Relaxed structures: K2PNO6

In K2PNO6, every K atom was replaced by Na, Rb or Cs. Each began in the structure of K2PNO6, and the atoms and the lattice relaxed within its symmetry.

K2PNO6 (Pm), unstable to distortion according to a learned potential, relaxed in PBEsol (GPAW):
{"group": "Pm", "cell": {"a": 4.542, "b": 5.628, "c": 6.984, "beta": 106.05}, "sites": [["K", "1a", 0.4055, 0, 0.2299], ["K", "1b", 0.5902, 0.5, 0.7682], ["N", "1a", 0.9923, 0, 0.7581], ["O", "1a", 0.728, 0, 0.6398], ["O", "1b", 0.3259, 0.5, 0.3806], ["O", "2c", 0.1237, 0.1939, 0.8191], ["O", "2c", 0.8523, 0.2697, 0.1703], ["P", "1b", 0.006, 0.5, 0.2448]]}

Rb2PNO6 (Pm), held on the lattice of K2PNO6, relaxed in PBEsol (GPAW):
{"group": "Pm", "cell": {"a": 4.54, "b": 5.629, "c": 6.987, "beta": 106.05}, "sites": [["N", "1a", 0.9974, 0, 0.7634], ["O", "1a", 0.7301, 0, 0.6487], ["O", "1b", 0.3252, 0.5, 0.368], ["O", "2c", 0.1303, 0.1934, 0.8218], ["O", "2c", 0.8468, 0.2702, 0.1653], ["P", "1b", 0.0023, 0.5, 0.2371], ["Rb", "1a", 0.4015, 0, 0.2427], ["Rb", "1b", 0.5893, 0.5, 0.7658]]}
